Relaxed structures: WB

One point defect at a time was put into WB: B vacancy; W vacancy; O interstitial. The perfect cell has 32 atoms. Its lattice was held, and the atoms relaxed.

WB (C2/c), relaxed in PBE:
{"group": "C2/c", "cell": {"a": 4.445, "b": 4.445, "c": 8.776, "beta": 104.67}, "sites": [["B", "8f", 0.156, 0.375, 0.5623], ["W", "8f", 0.1969, 0.125, 0.1437]]}

A neutral B vacancy in WB (C2/c), 32-atom cell, relaxed in r2SCAN:
31
Lattice="0 -6.2584 0 6.2584 0 0 -1.5646 -1.5646 8.4459" pbc="T T T"
W 0 -4.697 0.88
W 3.129 -4.698 0.867
W 0 -1.562 0.89
W 3.128 -1.563 0.885
B 1.568 -6.257 1.583
B 4.691 -6.257 1.584
B 1.567 -3.131 1.581
B 4.691 -3.132 1.584
B 1.563 -4.698 2.626
B 4.695 -4.69 2.625
B 1.568 -1.559 2.633
B 4.69 -1.567 2.632
W -0.004 -6.254 3.332
W 3.134 -6.251 3.33
W 0.002 -3.131 3.333
W 3.128 -3.134 3.332
W 1.565 -4.693 5.113
W 4.693 -4.676 5.121
W 1.564 -1.567 5.113
W 4.694 -1.582 5.12
B -0.001 -6.259 5.821
B 3.13 -6.259 5.819
B -0.029 -3.129 5.831
B 3.159 -3.129 5.83
B 1.565 -6.258 6.891
B 4.693 -6.258 6.86
B 1.565 -3.13 6.864
W -0.019 -4.67 7.548
W 3.149 -4.67 7.548
W -0.021 -1.589 7.548
W 3.149 -1.588 7.549

A neutral B vacancy in WB (C2/c), 32-atom cell, relaxed in PBE:
31
Lattice="0 -6.2864 0 6.2864 0 0 -1.5716 -1.5716 8.4898" pbc="T T T"
W 0 -4.718 0.885
W 3.142 -4.719 0.871
W 0 -1.569 0.897
W 3.142 -1.569 0.891
B 1.575 -6.284 1.594
B 4.712 -6.285 1.594
B 1.575 -3.146 1.591
B 4.711 -3.146 1.594
B 1.571 -4.719 2.636
B 4.716 -4.711 2.636
B 1.576 -1.566 2.645
B 4.711 -1.575 2.644
W -0.004 -6.282 3.349
W 3.148 -6.279 3.347
W 0.002 -3.145 3.35
W 3.141 -3.148 3.348
W 1.572 -4.714 5.141
W 1.571 -1.574 5.142
W 4.715 -1.591 5.149
W 4.714 -4.695 5.15
B -0.001 -6.287 5.855
B 3.145 -6.287 5.853
B -0.027 -3.143 5.86
B 3.17 -3.144 5.859
B 1.572 -6.286 6.927
B 4.714 -6.286 6.893
B 1.572 -3.144 6.898
W -0.023 -4.688 7.585
W 3.167 -4.688 7.585
W -0.024 -1.599 7.585
W 3.166 -1.598 7.586

A neutral W vacancy in WB (C2/c), 32-atom cell, relaxed in r2SCAN:
31
Lattice="0 -6.2584 0 6.2584 0 0 -1.5646 -1.5646 8.4459" pbc="T T T"
W 0 -4.698 0.904
W 0 -1.564 0.937
W 3.126 -1.565 0.897
B 1.606 -6.222 1.562
B 4.657 -6.226 1.561
B 1.603 -3.162 1.564
B 4.655 -3.165 1.557
B 1.619 -4.693 2.546
B 4.639 -4.692 2.536
B 1.569 -1.563 2.637
B 4.691 -1.565 2.632
W 3.131 -6.245 3.32
W -0.006 -3.125 3.343
W 3.138 -3.142 3.311
W -0.005 -6.264 3.352
W 1.555 -4.691 5.089
W 4.703 -4.684 5.11
W 1.553 -1.567 5.104
W 4.701 -1.576 5.122
B 0.006 -6.262 5.831
B 3.12 -6.254 5.814
B 3.126 -3.135 5.839
B 0.001 -3.126 5.855
B 1.565 -6.258 6.869
B 4.696 -6.258 6.888
B 1.566 -3.128 6.872
B 4.694 -3.131 6.909
W 0.024 -4.708 7.57
W 3.11 -4.708 7.57
W 0.022 -1.55 7.578
W 3.109 -1.547 7.557

A neutral W vacancy in WB (C2/c), 32-atom cell, relaxed in PBE:
31
Lattice="0 -6.2864 0 6.2864 0 0 -1.5716 -1.5716 8.4898" pbc="T T T"
W 0 -4.719 0.909
W 0 -1.57 0.942
W 3.14 -1.571 0.903
B 4.676 -6.252 1.569
B 1.614 -6.248 1.571
B 1.611 -3.178 1.572
B 4.675 -3.18 1.565
B 4.658 -4.713 2.54
B 1.628 -4.714 2.552
B 4.711 -1.572 2.645
B 1.576 -1.57 2.651
W 3.145 -6.271 3.333
W 3.152 -3.158 3.324
W -0.006 -6.292 3.369
W -0.007 -3.14 3.359
W 1.562 -4.71 5.116
W 4.724 -4.705 5.141
W 1.561 -1.576 5.13
W 4.722 -1.583 5.151
B 3.134 -6.282 5.846
B 0.005 -6.291 5.863
B 0.001 -3.14 5.891
B 3.139 -3.149 5.875
B 1.572 -6.286 6.894
B 4.717 -6.286 6.924
B 1.573 -3.142 6.907
B 4.715 -3.145 6.947
W 0.027 -4.732 7.612
W 3.121 -4.732 7.612
W 0.025 -1.555 7.62
W 3.12 -1.552 7.599

A neutral O interstitial in WB (C2/c), 32-atom cell, relaxed in r2SCAN:
{"group": "C2", "cell": {"a": 8.851, "b": 8.851, "c": 8.731, "beta": 104.68}, "sites": [["B", "4c", 0.0767, 0.751, 0.3112], ["B", "4c", 0.077, 0.2467, 0.2929], ["B", "4c", 0.0787, 0.1238, 0.817], ["B", "4c", 0.0793, 0.6263, 0.8155], ["B", "4c", 0.1691, 0.8755, 0.1817], ["B", "4c", 0.1716, 0.9987, 0.6897], ["B", "4c", 0.172, 0.3747, 0.1823], ["B", "4c", 0.1808, 0.5034, 0.7061], ["O", "2b", 0, 0.3745, 0.5], ["W", "4c", 0.0983, 0.0016, 0.3891], ["W", "4c", 0.0984, 0.8742, 0.8939], ["W", "4c", 0.0992, 0.3759, 0.8959], ["W", "4c", 0.1058, 0.5097, 0.3802], ["W", "4c", 0.149, 0.6255, 0.0999], ["W", "4c", 0.1509, 0.1251, 0.1001], ["W", "4c", 0.1544, 0.7486, 0.6099], ["W", "4c", 0.1652, 0.2396, 0.6211]]}

A neutral O interstitial in WB (C2/c), 32-atom cell, relaxed in PBE:
{"group": "C2", "cell": {"a": 8.89, "b": 8.89, "c": 8.776, "beta": 104.67}, "sites": [["B", "4c", 0.0764, 0.7512, 0.3111], ["B", "4c", 0.0767, 0.2469, 0.2924], ["B", "4c", 0.0787, 0.1238, 0.8171], ["B", "4c", 0.0793, 0.6263, 0.8153], ["B", "4c", 0.1692, 0.8756, 0.1819], ["B", "4c", 0.1715, 0.9984, 0.6901], ["B", "4c", 0.1719, 0.3746, 0.1823], ["B", "4c", 0.1807, 0.5032, 0.7064], ["O", "2b", 0, 0.3745, 0.5], ["W", "4c", 0.0983, 0.8742, 0.894], ["W", "4c", 0.0984, 0.0019, 0.389], ["W", "4c", 0.0992, 0.3759, 0.8961], ["W", "4c", 0.1059, 0.5098, 0.38], ["W", "4c", 0.1489, 0.6256, 0.0998], ["W", "4c", 0.151, 0.125, 0.1001], ["W", "4c", 0.1547, 0.7485, 0.6099], ["W", "4c", 0.1652, 0.2394, 0.6213]]}
